Relaxed structures: In6Te3Se2S

Shear strain was applied to In6Te3Se2S between [010] and [001]. The strain is the decrease of the right angle between them, in hundredths of a radian. Indices refer to the conventional cell of the ordered crystal (Cm). On the hexagonal axes of the simpler crystal in which S and Se aren't told apart, [010] is of the type <11-20>. Only the atoms relaxed in the strained cells.

In6Te3Se2S (Cm), relaxed in PBE+D3(BJ) (VASP):
{"group": "Cm", "cell": {"a": 7.212, "b": 12.489, "c": 8.783, "beta": 105.77}, "sites": [["In", "2a", 0.3239, 0, 0.9938], ["In", "2a", 0.4375, 0, 0.3241], ["In", "4b", 0.3355, 0.337, 0.9938], ["In", "4b", 0.4427, 0.3345, 0.324], ["S", "2a", 0.4555, 0.5, 0.8654], ["Se", "4b", 0.4517, 0.1666, 0.8524], ["Te", "2a", 0.1659, 0, 0.5024], ["Te", "4b", 0.1652, 0.3337, 0.4965]]}

In6Te3Se2S (Cm), +1.12% shear strain between [010] and [001], relaxed in PBE+D3(BJ) (VASP):
12
Lattice="-6.2498 -1.0158 3.4698 6.2389 -0.9458 3.4698 0.0492 8.7837 0.0014" pbc="T T T"
In -0.008 2.63 0.758
Te -2.079 3.75 2.308
Te 2.088 3.719 2.3
In -2.032 7.756 3.406
In 2.175 7.757 3.489
In 6.247 7.777 3.486
In -2.077 1.65 4.192
In 2.097 1.664 4.231
Se -4.106 6.253 4.294
Se 0.055 6.274 4.292
S 4.218 6.404 4.32
Te -0.008 2.731 5.775

In6Te3Se2S (Cm), +2.25% shear strain between [010] and [001], relaxed in PBE+D3(BJ) (VASP):
12
Lattice="-6.2554 -1.0511 3.4698 6.2333 -0.9105 3.4698 0.0988 8.7837 0.0014" pbc="T T T"
In -0.002 2.63 0.754
Te -2.077 3.736 2.306
Te 2.089 3.729 2.298
In -1.98 7.744 3.407
In 2.225 7.77 3.49
In 6.298 7.812 3.486
In -2.075 1.638 4.192
In 2.096 1.677 4.231
Se -4.049 6.231 4.296
Se 0.113 6.272 4.293
S 4.274 6.429 4.321
Te -0.013 2.734 5.775

In6Te3Se2S (Cm), +3.38% shear strain between [010] and [001], relaxed in PBE+D3(BJ) (VASP):
12
Lattice="-6.2609 -1.0864 3.4698 6.2278 -0.8753 3.4698 0.1484 8.7837 0.0014" pbc="T T T"
In 0.121 8.723 0.018
In 0.003 2.631 0.751
Te -2.076 3.725 2.304
Te 2.089 3.739 2.295
In -1.926 7.731 3.409
In 2.278 7.78 3.493
In -2.075 1.627 4.189
In 2.095 1.688 4.23
Se -3.991 6.209 4.299
Se 0.172 6.271 4.296
S 4.332 6.452 4.324
Te -0.019 2.736 5.773
